Crystal record: BaCuSnSe4 (I4mm)

This crystal was built from CaCuZrO4 (I4mm; itself made from Gd2CuO4 by substitution) by replacing Zr by Sn, then replacing Ca by Ba, then replacing O by Se.

How was it computed?
Structure relaxed by PBEsol in the program GPAW. Relaxed separately: the machine-learned potential SevenNet-l3i5.

Computing times, on virtual CPUs of a shared server
Method | k-points | One run
PBEsol (GPAW) | 8×8×8 | 4 min on 8 CPUs
SCAN (VASP) | 8×8×8 | not given
SevenNet-l3i5 | n/a | under 1 s on 1 CPU
One run is the wall time to compute the 7-atom cell from scratch, at fixed geometry with those k-points, plus any analysis of its bands, orbitals and charges, which differs between methods.

A machine-learned potential finds that this structure, once disturbed, distorts and gains at least 128 meV per atom. The density of states is a broadened average over interpolated bands, and can be 20% or more from the value at the Fermi level itself.

Where are the atoms?
The crystal is tetragonal (I4mm). Its primitive cell in POSCAR format:
BaCuSnSe4
1.0
0 -4.7447 0
-4.7447 0 0
2.3724 -2.3724 -8.3289
Se Ba Cu Sn
4 1 1 1
Direct
0.5129 0.9871 0.9741
0.0129 0.4871 0.9741
0.736 0.764 0.528
0.236 0.264 0.528
0.3721 0.6279 0.2557
0.9968 0.0032 0.0064
0.6331 0.3669 0.7337

What is known of its stability?
At 0 K, SevenNet-l3i5 finds almost no stiffness against one strain.

What does the calculation predict?
Property | Method and value
Formation energy (eV/atom) | PBEsol gives −0.511, SevenNet-l3i5 gives −0.542
Volume per atom (Å³) | PBEsol gives 26.79, SevenNet-l3i5 gives 27.84
Density of states at E_F (states/eV per atom) | PBEsol gives 0.59

It has no band gap in PBEsol, and the states at the Fermi level are mainly Se p. Local-orbital revPBE in the program SIESTA disagrees on the volume per atom, giving 30.41 Å³.